Relaxed structures: LiAg3Br4

One point defect at a time was put into LiAg3Br4: Li vacancy; Ag vacancy (site 2 of 2). The perfect cell has 32 atoms. Its lattice was held, and the atoms relaxed.

LiAg3Br4 (I-42m), relaxed in r2SCAN-L (VASP):
{"group": "I-42m", "cell": {"a": 6.147, "c": 12.346}, "sites": [["Ag", "2b", 0, 0, 0.5], ["Ag", "4d", 0, 0.5, 0.25], ["Br", "8i", 0.2351, 0.2351, 0.118], ["Li", "2a", 0, 0, 0]]}

A neutral Li vacancy in LiAg3Br4 (I-42m), 32-atom cell, relaxed in r2SCAN (VASP):
{"group": "I-4m2", "cell": {"a": 8.692, "c": 24.431}, "sites": [["Ag", "4e", 0, 0, 0.2484], ["Ag", "4f", 0, 0.5, 0.0043], ["Ag", "16j", 0.2402, 0.2512, 0.1223], ["Br", "8i", 0, 0.2334, 0.0569], ["Br", "8i", 0, 0.2404, 0.5606], ["Br", "8i", 0, 0.2601, 0.3101], ["Br", "8i", 0, 0.2626, 0.8109], ["Li", "2b", 0, 0, 0.5], ["Li", "2c", 0, 0.5, 0.25], ["Li", "2d", 0, 0.5, 0.75]]}

A neutral Li vacancy in LiAg3Br4 (I-42m), 32-atom cell, relaxed in PBEsol (VASP):
{"group": "I-4m2", "cell": {"a": 8.57, "c": 24.153}, "sites": [["Ag", "4e", 0, 0, 0.2489], ["Ag", "4f", 0, 0.5, 0.0042], ["Ag", "16j", 0.2403, 0.2513, 0.1224], ["Br", "8i", 0, 0.2349, 0.0572], ["Br", "8i", 0, 0.2441, 0.5614], ["Br", "8i", 0, 0.2571, 0.311], ["Br", "8i", 0, 0.2589, 0.8116], ["Li", "2b", 0, 0, 0.5], ["Li", "2c", 0, 0.5, 0.25], ["Li", "2d", 0, 0.5, 0.75]]}

A neutral Li vacancy in LiAg3Br4 (I-42m), 32-atom cell, relaxed in r2SCAN-L (VASP):
{"group": "I-4m2", "cell": {"a": 8.694, "c": 24.692}, "sites": [["Ag", "4e", 0, 0, 0.2488], ["Ag", "4f", 0, 0.5, 0.0054], ["Ag", "16j", 0.2401, 0.2511, 0.1221], ["Br", "8i", 0, 0.2297, 0.0561], ["Br", "8i", 0, 0.2388, 0.5598], ["Br", "8i", 0, 0.2626, 0.3099], ["Br", "8i", 0, 0.2645, 0.8104], ["Li", "2b", 0, 0, 0.5], ["Li", "2c", 0, 0.5, 0.25], ["Li", "2d", 0, 0.5, 0.75]]}

A neutral Ag vacancy (site 2 of 2) in LiAg3Br4 (I-42m), 32-atom cell, relaxed in r2SCAN (VASP):
{"group": "I-4", "cell": {"a": 8.692, "c": 24.431}, "sites": [["Ag", "2a", 0, 0, 0], ["Ag", "2b", 0, 0, 0.5], ["Ag", "2c", 0, 0.5, 0.25], ["Ag", "4e", 0, 0, 0.2413], ["Ag", "4f", 0, 0.5, 0.0004], ["Ag", "8g", 0.237, 0.7494, 0.8685], ["Br", "8g", 0.0072, 0.7503, 0.0665], ["Br", "8g", 0.0079, 0.7499, 0.5656], ["Br", "8g", 0.0085, 0.2458, 0.314], ["Br", "8g", 0.0186, 0.2636, 0.8113], ["Li", "8g", 0.2471, 0.2503, 0.873]]}

A neutral Ag vacancy (site 2 of 2) in LiAg3Br4 (I-42m), 32-atom cell, relaxed in PBEsol (VASP):
{"group": "I-4", "cell": {"a": 8.57, "c": 24.153}, "sites": [["Ag", "2a", 0, 0, 0], ["Ag", "2b", 0, 0, 0.5], ["Ag", "2c", 0, 0.5, 0.25], ["Ag", "4e", 0, 0, 0.2427], ["Ag", "4f", 0, 0.5, 0.5004], ["Ag", "8g", 0.2382, 0.7504, 0.8698], ["Br", "8g", 0.0041, 0.7496, 0.065], ["Br", "8g", 0.0054, 0.7505, 0.565], ["Br", "8g", 0.0058, 0.2465, 0.3135], ["Br", "8g", 0.0136, 0.2627, 0.8107], ["Li", "8g", 0.245, 0.249, 0.8728]]}
